Relaxed structures: Mo10Si5P

One point defect at a time was put into Mo10Si5P: Si vacancy (next to 8 Mo and 2 P); Mo vacancy (6-fold site); Si-on-Mo antisite (6-fold site). The perfect cell has 32 atoms. Its lattice was held, and the atoms relaxed.

Mo10Si5P (C2), relaxed in r2SCAN:
{"group": "C2", "cell": {"a": 10.787, "b": 9.618, "c": 4.885, "beta": 116.93}, "sites": [["Mo", "2a", 0, 0.5002, 0], ["Mo", "2b", 0, 0.4998, 0.5], ["Mo", "4c", 0.0764, 0.7778, 0.8238], ["Mo", "4c", 0.0764, 0.2221, 0.3285], ["Mo", "4c", 0.2223, 0.0763, 0.9701], ["Mo", "4c", 0.2223, 0.9237, 0.4749], ["P", "2b", 0, 0.0001, 0.5], ["Si", "2a", 0, 0.9998, 0], ["Si", "4c", 0.1671, 0.3327, 0.917], ["Si", "4c", 0.1672, 0.6673, 0.4171]]}

Mo10Si5P (C2), relaxed in PBEsol:
{"group": "C2", "cell": {"a": 10.741, "b": 9.577, "c": 4.865, "beta": 116.93}, "sites": [["Mo", "2a", 0, 0.5002, 0], ["Mo", "2b", 0, 0.4998, 0.5], ["Mo", "4c", 0.0761, 0.7777, 0.8234], ["Mo", "4c", 0.0761, 0.2222, 0.3283], ["Mo", "4c", 0.2224, 0.076, 0.9702], ["Mo", "4c", 0.2225, 0.924, 0.4752], ["P", "2b", 0, 0.0001, 0.5], ["Si", "2a", 0, 0.9998, 0], ["Si", "4c", 0.1674, 0.3325, 0.9173], ["Si", "4c", 0.1674, 0.6675, 0.4173]]}

Mo10Si5P (C2), relaxed in r2SCAN+SOC:
{"group": "C2", "cell": {"a": 10.787, "b": 9.616, "c": 4.887, "beta": 116.94}, "sites": [["Mo", "2a", 0, 0.4998, 0], ["Mo", "2b", 0, 0.5001, 0.5], ["Mo", "4c", 0.0764, 0.2222, 0.329], ["Mo", "4c", 0.0764, 0.7779, 0.8243], ["Mo", "4c", 0.2222, 0.9237, 0.4744], ["Mo", "4c", 0.2223, 0.0763, 0.9697], ["P", "2b", 0, 0.9999, 0.5], ["Si", "2a", 0, 0.0002, 0], ["Si", "4c", 0.1671, 0.6672, 0.4172], ["Si", "4c", 0.1672, 0.3327, 0.9172]]}

A neutral Si vacancy (next to 8 Mo and 2 P) in Mo10Si5P (C2), 32-atom cell, relaxed in r2SCAN:
{"group": "C2", "cell": {"a": 10.787, "b": 9.618, "c": 9.771, "beta": 116.93}, "sites": [["Mo", "2a", 0, 0.4989, 0], ["Mo", "2b", 0, 0.501, 0.5], ["Mo", "4c", 0.0008, 0.5001, 0.25], ["Mo", "4c", 0.0745, 0.7783, 0.9121], ["Mo", "4c", 0.0755, 0.2225, 0.1618], ["Mo", "4c", 0.0768, 0.2224, 0.6648], ["Mo", "4c", 0.0781, 0.777, 0.414], ["Mo", "4c", 0.2223, 0.9231, 0.7369], ["Mo", "4c", 0.2223, 0.9244, 0.2356], ["Mo", "4c", 0.2224, 0.0742, 0.9865], ["Mo", "4c", 0.2225, 0.0779, 0.4856], ["P", "4c", 0.0007, 0.0002, 0.231], ["Si", "2b", 0, 0.9999, 0.5], ["Si", "4c", 0.1667, 0.3336, 0.4589], ["Si", "4c", 0.167, 0.6682, 0.2046], ["Si", "4c", 0.1683, 0.6671, 0.7127], ["Si", "4c", 0.1685, 0.331, 0.9588]]}

A neutral Si vacancy (next to 8 Mo and 2 P) in Mo10Si5P (C2), 32-atom cell, relaxed in PBEsol:
{"group": "C2", "cell": {"a": 10.741, "b": 9.577, "c": 9.729, "beta": 116.93}, "sites": [["Mo", "2a", 0, 0.4991, 0], ["Mo", "2b", 0, 0.5009, 0.5], ["Mo", "4c", 0.0009, 0.5, 0.2501], ["Mo", "4c", 0.0743, 0.7788, 0.9125], ["Mo", "4c", 0.0753, 0.222, 0.1611], ["Mo", "4c", 0.0763, 0.2223, 0.6648], ["Mo", "4c", 0.0775, 0.7771, 0.4133], ["Mo", "4c", 0.2218, 0.9248, 0.2349], ["Mo", "4c", 0.222, 0.0741, 0.9868], ["Mo", "4c", 0.2222, 0.9235, 0.7372], ["Mo", "4c", 0.2223, 0.0773, 0.4851], ["P", "4c", 0.0005, 0.0003, 0.2314], ["Si", "2b", 0, 0.9999, 0.5], ["Si", "4c", 0.1671, 0.3331, 0.4591], ["Si", "4c", 0.1674, 0.6684, 0.2051], ["Si", "4c", 0.1683, 0.6673, 0.7125], ["Si", "4c", 0.1686, 0.3311, 0.9588]]}

A neutral Si vacancy (next to 8 Mo and 2 P) in Mo10Si5P (C2), 32-atom cell, relaxed in r2SCAN+SOC:
{"group": "C2", "cell": {"a": 10.787, "b": 9.616, "c": 9.775, "beta": 116.94}, "sites": [["Mo", "2a", 0, 0.4989, 0], ["Mo", "2b", 0, 0.501, 0.5], ["Mo", "4c", 0.0008, 0.5001, 0.25], ["Mo", "4c", 0.0745, 0.7783, 0.9121], ["Mo", "4c", 0.0754, 0.2225, 0.1617], ["Mo", "4c", 0.0767, 0.2224, 0.6648], ["Mo", "4c", 0.078, 0.777, 0.4139], ["Mo", "4c", 0.2223, 0.9232, 0.737], ["Mo", "4c", 0.2223, 0.9245, 0.2355], ["Mo", "4c", 0.2224, 0.0742, 0.9865], ["Mo", "4c", 0.2225, 0.0779, 0.4855], ["P", "4c", 0.0007, 0.0002, 0.2311], ["Si", "2b", 0, 0.9999, 0.5], ["Si", "4c", 0.1667, 0.3335, 0.4588], ["Si", "4c", 0.1671, 0.6682, 0.2047], ["Si", "4c", 0.1683, 0.6671, 0.7127], ["Si", "4c", 0.1685, 0.3311, 0.9588]]}

A neutral Mo vacancy (6-fold site) in Mo10Si5P (C2), 32-atom cell, relaxed in r2SCAN:
{"group": "C2", "cell": {"a": 10.787, "b": 9.618, "c": 9.771, "beta": 116.93}, "sites": [["Mo", "2b", 0, 0.4997, 0.5], ["Mo", "4c", 0.0002, 0.5001, 0.7611], ["Mo", "4c", 0.0742, 0.2218, 0.167], ["Mo", "4c", 0.0782, 0.7771, 0.4137], ["Mo", "4c", 0.0788, 0.7773, 0.9107], ["Mo", "4c", 0.0834, 0.2232, 0.667], ["Mo", "4c", 0.2223, 0.0778, 0.9879], ["Mo", "4c", 0.2226, 0.9257, 0.735], ["Mo", "4c", 0.2232, 0.9174, 0.2375], ["Mo", "4c", 0.2238, 0.0793, 0.4845], ["P", "4c", 0.0014, 0.9998, 0.2514], ["Si", "2a", 0, 0.9983, 0], ["Si", "2b", 0, 0.002, 0.5], ["Si", "4c", 0.156, 0.6583, 0.1823], ["Si", "4c", 0.1579, 0.3425, 0.9749], ["Si", "4c", 0.1637, 0.3353, 0.4567], ["Si", "4c", 0.1658, 0.6645, 0.7085]]}

A neutral Mo vacancy (6-fold site) in Mo10Si5P (C2), 32-atom cell, relaxed in PBEsol:
{"group": "C2", "cell": {"a": 10.741, "b": 9.577, "c": 9.729, "beta": 116.93}, "sites": [["Mo", "2b", 0, 0.4996, 0.5], ["Mo", "4c", 0.0003, 0.5001, 0.7612], ["Mo", "4c", 0.074, 0.2217, 0.1673], ["Mo", "4c", 0.0779, 0.7767, 0.4134], ["Mo", "4c", 0.0788, 0.7781, 0.9103], ["Mo", "4c", 0.0834, 0.2232, 0.6669], ["Mo", "4c", 0.2216, 0.078, 0.9875], ["Mo", "4c", 0.2223, 0.9259, 0.7346], ["Mo", "4c", 0.2233, 0.9176, 0.2376], ["Mo", "4c", 0.2241, 0.0786, 0.4848], ["P", "4c", 0.0014, 0.9999, 0.2515], ["Si", "2a", 0, 0.9984, 0], ["Si", "2b", 0, 0.0019, 0.5], ["Si", "4c", 0.1556, 0.6582, 0.1809], ["Si", "4c", 0.1577, 0.3429, 0.976], ["Si", "4c", 0.1638, 0.3348, 0.4564], ["Si", "4c", 0.1661, 0.6646, 0.709]]}

A neutral Mo vacancy (6-fold site) in Mo10Si5P (C2), 32-atom cell, relaxed in r2SCAN+SOC:
{"group": "C2", "cell": {"a": 10.787, "b": 9.616, "c": 9.775, "beta": 116.94}, "sites": [["Mo", "2b", 0, 0.4996, 0.5], ["Mo", "4c", 0.0001, 0.5001, 0.761], ["Mo", "4c", 0.0742, 0.2218, 0.1669], ["Mo", "4c", 0.0782, 0.7771, 0.4137], ["Mo", "4c", 0.0788, 0.7774, 0.9107], ["Mo", "4c", 0.0834, 0.2231, 0.667], ["Mo", "4c", 0.2223, 0.0779, 0.9879], ["Mo", "4c", 0.2225, 0.9257, 0.7351], ["Mo", "4c", 0.2231, 0.9175, 0.2375], ["Mo", "4c", 0.2238, 0.0791, 0.4845], ["P", "4c", 0.0013, 0.9998, 0.2514], ["Si", "2a", 0, 0.9983, 0], ["Si", "2b", 0, 0.0019, 0.5], ["Si", "4c", 0.156, 0.6583, 0.1822], ["Si", "4c", 0.1578, 0.3426, 0.9749], ["Si", "4c", 0.1637, 0.3352, 0.4566], ["Si", "4c", 0.1657, 0.6644, 0.7084]]}

A neutral Si-on-Mo antisite (6-fold site) in Mo10Si5P (C2), 32-atom cell, relaxed in r2SCAN:
32
Lattice="4.8088 -4.8088 -2.4427 -4.8088 -4.8088 2.4427 0 0 -9.7708" pbc="T T T"
Mo 2.694 -4.097 -10.952
Si 1.561 -3.216 -8.657
Mo 2.667 -5.513 -8.574
Mo 0.708 -7.482 -8.527
Si -1.636 -6.431 -8.499
Mo -0.71 -2.103 -8.548
Mo -0.008 -4.782 -7.415
Si -1.613 -3.196 -6.16
Mo -0.763 -7.46 -6.083
Si 1.586 -6.389 -6.149
Mo -2.668 -5.551 -6.067
Mo 2.654 -4.05 -6.097
Mo 0.745 -2.137 -6.095
Si 0 -9.61 -4.885
P -4.79 -4.804 -4.876
Mo 0 -4.784 -4.885
P 4.79 -4.804 -4.895
Mo 0.763 -7.46 -3.687
Mo 2.668 -5.551 -3.704
Mo -2.654 -4.05 -3.674
Mo -0.745 -2.137 -3.676
Si -1.586 -6.389 -3.622
Si 1.613 -3.196 -3.61
Mo 0.008 -4.782 -2.355
Si 1.636 -6.431 -1.272
Mo -0.708 -7.482 -1.244
Mo -2.667 -5.513 -1.197
Mo 0.71 -2.103 -1.223
Si -1.561 -3.216 -1.114
Si 0 -9.597 0
Si 0 -5.087 0
Mo -2.694 -4.097 1.182

A neutral Si-on-Mo antisite (6-fold site) in Mo10Si5P (C2), 32-atom cell, relaxed in PBEsol:
32
Lattice="4.7884 -4.7884 -2.4324 -4.7884 -4.7884 2.4324 0 0 -9.7294" pbc="T T T"
Mo 2.682 -4.081 -10.909
Si 1.558 -3.199 -8.62
Mo 0.702 -7.45 -8.487
Si -1.634 -6.405 -8.455
Mo 2.655 -5.488 -8.535
Mo -0.706 -2.095 -8.507
Mo -0.009 -4.76 -7.381
Mo -0.755 -7.429 -6.058
Si 1.582 -6.364 -6.123
Mo 2.641 -4.036 -6.073
Si -1.609 -3.179 -6.134
Mo 0.74 -2.131 -6.07
Mo -2.657 -5.522 -6.039
Si 0 -9.571 -4.865
P -4.77 -4.783 -4.854
Mo 0 -4.764 -4.865
P 4.77 -4.783 -4.875
Mo 0.755 -7.429 -3.671
Mo 2.657 -5.522 -3.69
Mo -2.641 -4.036 -3.656
Mo -0.74 -2.131 -3.659
Si -1.582 -6.364 -3.606
Si 1.609 -3.179 -3.595
Mo 0.009 -4.76 -2.348
Si 1.634 -6.405 -1.274
Mo -0.702 -7.45 -1.242
Mo -2.655 -5.488 -1.194
Mo 0.706 -2.095 -1.223
Si -1.558 -3.199 -1.109
Si 0 -9.557 0
Si 0 -5.067 0
Mo -2.682 -4.081 1.18

A neutral Si-on-Mo antisite (6-fold site) in Mo10Si5P (C2), 32-atom cell, relaxed in r2SCAN+SOC:
32
Lattice="4.8082 -4.8082 -2.4437 -4.8082 -4.8082 2.4437 0 0 -9.7749" pbc="T T T"
Mo 2.694 -4.097 -10.958
Si 1.561 -3.216 -8.661
Mo 2.668 -5.512 -8.577
Mo -0.71 -2.103 -8.551
Mo 0.708 -7.482 -8.53
Si -1.636 -6.43 -8.502
Mo -0.008 -4.781 -7.419
Si 1.586 -6.388 -6.152
Si -1.612 -3.195 -6.164
Mo -0.762 -7.46 -6.087
Mo -2.668 -5.549 -6.069
Mo 2.654 -4.05 -6.1
Mo 0.745 -2.137 -6.098
Si 0 -9.609 -4.887
P -4.79 -4.803 -4.878
Mo 0 -4.783 -4.887
P 4.79 -4.803 -4.897
Mo 0.762 -7.46 -3.688
Mo 2.668 -5.549 -3.706
Mo -2.654 -4.05 -3.675
Mo -0.745 -2.137 -3.677
Si -1.586 -6.388 -3.623
Si 1.612 -3.195 -3.611
Mo 0.008 -4.781 -2.356
Si 1.636 -6.43 -1.273
Mo -0.708 -7.482 -1.245
Mo -2.668 -5.512 -1.198
Mo 0.71 -2.103 -1.224
Si -1.561 -3.216 -1.114
Si 0 -9.596 0
Si 0 -5.088 0
Mo -2.694 -4.097 1.183
